Relaxed structures: CuInSe2

In CuInSe2, a fraction x of the In atoms was replaced by Al. Every composition used one cell of 8 atoms with 2 of these sites, and the atoms and the lattice relaxed.

Cu2AlInSe4 (I-4), relaxed in SG4 (VASP):
{"group": "I-4", "cell": {"a": 5.655, "c": 11.304}, "sites": [["Al", "2d", 0, 0.5, 0.75], ["Cu", "2a", 0, 0, 0], ["Cu", "2c", 0, 0.5, 0.25], ["In", "2b", 0, 0, 0.5], ["Se", "8g", 0.2324, 0.766, 0.1319]]}

Cu2AlInSe4 (I-4), relaxed in LDA (Quantum ESPRESSO):
{"group": "I-4", "cell": {"a": 5.596, "c": 11.194}, "sites": [["Al", "2d", 0, 0.5, 0.75], ["Cu", "2a", 0, 0, 0], ["Cu", "2c", 0, 0.5, 0.25], ["In", "2b", 0, 0, 0.5], ["Se", "8g", 0.2306, 0.7652, 0.1316]]}

Cu2AlInSe4 (I-4), relaxed in PBEsol+D3 (SIESTA):
{"group": "I-4", "cell": {"a": 5.649, "c": 11.361}, "sites": [["Al", "2d", 0, 0.5, 0.75], ["Cu", "2a", 0, 0, 0], ["Cu", "2c", 0, 0.5, 0.25], ["In", "2b", 0, 0, 0.5], ["Se", "8g", 0.2339, 0.7658, 0.1318]]}

CuAlSe2 (I-42d), relaxed in LDA (Quantum ESPRESSO):
{"group": "I-42d", "cell": {"a": 5.497, "c": 10.935}, "sites": [["Al", "4b", 0, 0, 0.5], ["Cu", "4a", 0, 0, 0], ["Se", "8d", 0.2457, 0.75, 0.125]]}
